Relaxed structures: Cs6Cl5Br

In Cs6Cl5Br, every Cs atom was replaced by K or Rb. Each began in the structure of Cs6Cl5Br, and the atoms and the lattice relaxed within its symmetry.

Rb6Cl5Br (Cmmm), held on the lattice of Cs6Cl5Br, relaxed in PBEsol (GPAW):
{"group": "Cmmm", "cell": {"a": 8.196, "b": 24.59, "c": 4.097}, "sites": [["Br", "2d", 0, 0, 0.5], ["Cl", "2c", 0, 0.5, 0.5], ["Cl", "4j", 0, 0.1683, 0.5], ["Cl", "4j", 0, 0.3334, 0.5], ["Rb", "4e", 0.25, 0.25, 0], ["Rb", "8p", 0.245, 0.415, 0]]}
